Relaxed structures: RhNi7

In RhNi7, every Ni atom was replaced by Fe or Ru. Each began in the structure of RhNi7, and the atoms and the lattice relaxed within its symmetry.

RhNi7 (Fm-3m), spin-polarized, relaxed in r2SCAN:
{"group": "Fm-3m", "cell": {"a": 7.072}, "sites": [["Ni", "4a", 0, 0, 0], ["Ni", "24d", 0, 0.25, 0.25], ["Rh", "4b", 0, 0, 0.5]]}

RhNi7 (Fm-3m), spin-polarized, relaxed in r2SCAN+rVV10:
{"group": "Fm-3m", "cell": {"a": 7.047}, "sites": [["Ni", "4a", 0, 0, 0], ["Ni", "24d", 0, 0.25, 0.25], ["Rh", "4b", 0, 0, 0.5]]}

RhNi7 (Fm-3m), spin-polarized, relaxed in HSE06:
{"group": "Fm-3m", "cell": {"a": 7.205}, "sites": [["Ni", "4a", 0, 0, 0], ["Ni", "24d", 0, 0.25, 0.25], ["Rh", "4b", 0, 0, 0.5]]}

RhFe7 (Fm-3m), spin-polarized, relaxed in r2SCAN:
{"group": "Fm-3m", "cell": {"a": 7.377}, "sites": [["Fe", "4a", 0, 0, 0], ["Fe", "24d", 0, 0.25, 0.25], ["Rh", "4b", 0, 0, 0.5]]}

RhFe7 (Fm-3m), spin-polarized, relaxed in PBEsol (doubtful):
{"group": "Fm-3m", "cell": {"a": 6.973}, "sites": [["Fe", "4a", 0, 0, 0], ["Fe", "24d", 0, 0.25, 0.25], ["Rh", "4b", 0, 0, 0.5]]}

RhFe7 (Fm-3m), spin-polarized, relaxed in r2SCAN+rVV10:
{"group": "Fm-3m", "cell": {"a": 7.351}, "sites": [["Fe", "4a", 0, 0, 0], ["Fe", "24d", 0, 0.25, 0.25], ["Rh", "4b", 0, 0, 0.5]]}

RhFe7 (Fm-3m), spin-polarized, relaxed in HSE06:
{"group": "Fm-3m", "cell": {"a": 7.465}, "sites": [["Fe", "4a", 0, 0, 0], ["Fe", "24d", 0, 0.25, 0.25], ["Rh", "4b", 0, 0, 0.5]]}

RhRu7 (Fm-3m), relaxed in r2SCAN:
{"group": "Fm-3m", "cell": {"a": 7.57}, "sites": [["Rh", "4b", 0, 0, 0.5], ["Ru", "4a", 0, 0, 0], ["Ru", "24d", 0, 0.25, 0.25]]}

RhRu7 (Fm-3m), relaxed in r2SCAN+rVV10:
{"group": "Fm-3m", "cell": {"a": 7.55}, "sites": [["Rh", "4b", 0, 0, 0.5], ["Ru", "4a", 0, 0, 0], ["Ru", "24d", 0, 0.25, 0.25]]}

RhRu7 (Fm-3m), relaxed in HSE06:
{"group": "Fm-3m", "cell": {"a": 7.517}, "sites": [["Rh", "4b", 0, 0, 0.5], ["Ru", "4a", 0, 0, 0], ["Ru", "24d", 0, 0.25, 0.25]]}

RhFe7 (Fm-3m), held on the lattice of RhNi7, spin-polarized, relaxed in r2SCAN:
{"group": "Fm-3m", "cell": {"a": 7.072}, "sites": [["Fe", "4a", 0, 0, 0], ["Fe", "24d", 0, 0.25, 0.25], ["Rh", "4b", 0, 0, 0.5]]}

RhFe7 (Fm-3m), held on the lattice of RhNi7, spin-polarized, relaxed in PBEsol:
{"group": "Fm-3m", "cell": {"a": 7.038}, "sites": [["Fe", "4a", 0, 0, 0], ["Fe", "24d", 0, 0.25, 0.25], ["Rh", "4b", 0, 0, 0.5]]}

RhFe7 (Fm-3m), held on the lattice of RhNi7, spin-polarized, relaxed in r2SCAN+rVV10:
{"group": "Fm-3m", "cell": {"a": 7.047}, "sites": [["Fe", "4a", 0, 0, 0], ["Fe", "24d", 0, 0.25, 0.25], ["Rh", "4b", 0, 0, 0.5]]}

RhFe7 (Fm-3m), held on the lattice of RhNi7, spin-polarized, relaxed in HSE06:
{"group": "Fm-3m", "cell": {"a": 7.205}, "sites": [["Fe", "4a", 0, 0, 0], ["Fe", "24d", 0, 0.25, 0.25], ["Rh", "4b", 0, 0, 0.5]]}
